Hexagonal KInSnS4 from first principles

This crystal was derived from KInSiS4 (P63; itself made from KAlSiO4 by substitution) by replacing Si by Sn.

Quantum ESPRESSO relaxed the cell in PBE, with GBRV 1.5 ultrasoft PBE pseudopotentials, cutoffs of 60 Ry for the orbitals and 480 Ry for the density, and Gaussian smearing of 0.02 eV. That geometry also served for the hybrid HSE06@PBE (GPAW).

Computing times, on virtual CPUs of a shared server
Method | k-points | One run
PBE (Quantum ESPRESSO) | 5×5×2 | 2.9 min on 8 CPUs
r2SCAN (VASP) | 5×5×2 | not given
HSE06@PBE (GPAW) | 3×3×1 | not given
One run is the wall time to compute the 14-atom cell from scratch, at fixed geometry with those k-points, plus any analysis of its bands, orbitals and charges, which differs between methods.

A machine-learned potential finds that this structure, once disturbed, distorts and gains at least 83 meV per atom. The HSE06@PBE k-mesh misses a band edge, which was reached by a step of 0.08 eV along the PBE bands. The formation energy's elemental references include the S8 molecule.

Property | PBE | HSE06@PBE
Band gap (eV) | 1.03 | 1.97
Formation energy (eV/atom) | −0.620 | n/a
Volume per atom (Å³) | 33.43 | n/a

In PBE the gap is indirect; the valence edge is mainly S p; the conduction edge is mainly S p, Sn s and In s. PBEsol+D3(BJ) in the program VASP disagrees on the volume per atom, giving 30.66 Å³.

At 0 K, the machine-learned potential MACE-MPA-0 finds it unstable, with imaginary vibration at the zone centre (down to 97i cm⁻¹).

The crystal is hexagonal (P63). Its primitive cell in fractional coordinates:
a, b, c = 6.627, 6.627, 12.305 Å; α, β, γ = 90°, 90°, 120°
Sn 0.6667 0.3333 0.9361
Sn 0.3333 0.6667 0.4361
S 0.9907 0.7059 0.9931
S 0.2847 0.9907 0.4931
S 0.7059 0.7153 0.4931
S 0.2941 0.2847 0.9931
S 0.7153 0.0093 0.9931
S 0.0093 0.2941 0.4931
S 0.6667 0.3333 0.742
S 0.3333 0.6667 0.242
K 0 0 0.7461
K 0 0 0.2461
In 0.3333 0.6667 0.037
In 0.6667 0.3333 0.537